Orthorhombic ScNiAl from first principles

The starting structure is Materials Project mp-1219369.

VASP relaxed the atoms and the lattice in PBE, with PBE PAW potentials (Al, Sc_sv, Ni_pv), a 520 eV cutoff, Gaussian smearing of 0.1 eV and 3×6×6 k-points along the computed cell's own vectors. The spins are collinear and spin–orbit coupling is left out, so no moment has an orbital part. An atom's moment is the part within a sphere round it, so the atoms' moments needn't add up to the cell's.

Computing times, on virtual CPUs of a shared Intel Xeon server
Method | k-points | Work | Runs | Total CPU time
PBE (VASP) | 3×6×6 | 1 cell of 12 atoms, relaxed | 5 | 5.5 h
A total includes any relaxation, mostly from another method's geometry, and further runs for band edges, spin states, other properties or references, whose cells and meshes can differ.

The PBE formation energy is against the pure elements, each relaxed by the same method, and has no fitted corrections. In a test on known compounds, such values lay typically 0.05 eV per atom from measured enthalpies, and over 0.18 in one case of ten. It doesn't show whether the crystal is stable against other compounds.

Property | Method and value
Net spin moment of the 12-atom cell | PBE gives 0.00 μB
Formation energy | PBE gives −0.595 eV/atom
Volume | PBE gives 15.62 Å³ per atom

In PBE the state given has no atom with a moment of 0.1 μB or more, and no gap or one of under 0.1 eV. Its spins started with sizes of 1.5 μB on Ni. The crystal was first relaxed from a start with parallel spins, and two other patterns of signs were then tried at that geometry. Both ended with much the same moments as the first. An order that wasn't tried may lie lower. The relaxation kept the symmetry of the atoms and their starting spins. Any distortions of under 0.02 Å were then averaged out.

The crystal is orthorhombic, Amm2 (No. 38), with a = 8.188 Å, b = 5.187 Å, c = 8.828 Å. These and the sites are of the conventional cell, and the computed one has 12 atoms.

Element | Site | Position | Spin moment in PBE (μB)
Al | 4c | 0.2628, 0, 0.9933 | 0.00
Al | 4d | 0, 0.2560, 0.0897 | 0.00
Sc | 4c | 0.2049, 0, 0.3334 | 0.00
Sc | 4c | 0.3256, 0, 0.6684 | 0.00
Ni | 2a | 0, 0, 0.8347 | 0.00
Ni | 4e | 1/2, 0.2411, 0.4137 | 0.00
Ni | 2b | 1/2, 0, 0.1684 | 0.00